Relaxed structures: In2PAs

In strained In2PAs, one In atom in 14 (next to 3 As and 1 P) was replaced by Cd or Pb. All runs used one cell of 28 atoms, in which the atoms and the lattice normal to the strained plane relaxed.

In2PAs (R3m), under +3% of biaxial strain in the (0001) plane ({111} on the underlying cubic axes), relaxed in PBE (VASP):
{"group": "R3m", "cell": {"a": 4.412, "c": 20.717}, "sites": [["As", "3a", 0, 0, 0.001], ["In", "3a", 0, 0, 0.3762], ["In", "3a", 0, 0, 0.8715], ["P", "3a", 0, 0, 0.5013]]}

Cd substituting for In (next to 3 As and 1 P) in In2PAs (R3m), under +3% of biaxial strain in the (0001) plane ({111} on the underlying cubic axes), 1 in 14, relaxed in PBE (VASP):
{"group": "R3", "cell": {"a": 11.673, "c": 20.755}, "sites": [["As", "3a", 0, 0, 0.4283], ["As", "9b", 0.0473, 0.2369, 0.0947], ["As", "9b", 0.1409, 0.713, 0.4275], ["Cd", "3a", 0, 0, 0.0504], ["In", "3a", 0, 0, 0.5578], ["In", "9b", 0.0464, 0.2393, 0.7193], ["In", "9b", 0.0482, 0.2395, 0.2232], ["In", "9b", 0.1441, 0.7133, 0.557], ["In", "9b", 0.1445, 0.7169, 0.052], ["P", "3a", 0, 0, 0.9264], ["P", "9b", 0.0486, 0.2385, 0.5946], ["P", "9b", 0.1433, 0.7147, 0.9273]]}

Pb substituting for In (next to 3 As and 1 P) in In2PAs (R3m), under +3% of biaxial strain in the (0001) plane ({111} on the underlying cubic axes), 1 in 14, relaxed in PBE (VASP):
{"group": "R3", "cell": {"a": 11.673, "c": 20.839}, "sites": [["As", "3a", 0, 0, 0.4279], ["As", "9b", 0.0501, 0.2483, 0.0955], ["As", "9b", 0.1424, 0.7136, 0.428], ["In", "3a", 0, 0, 0.5569], ["In", "9b", 0.0466, 0.2347, 0.7184], ["In", "9b", 0.0478, 0.2388, 0.2248], ["In", "9b", 0.1412, 0.7148, 0.5569], ["In", "9b", 0.1422, 0.7106, 0.0513], ["P", "3a", 0, 0, 0.9237], ["P", "9b", 0.0478, 0.2376, 0.5942], ["P", "9b", 0.143, 0.7141, 0.927], ["Pb", "3a", 0, 0, 0.0535]]}
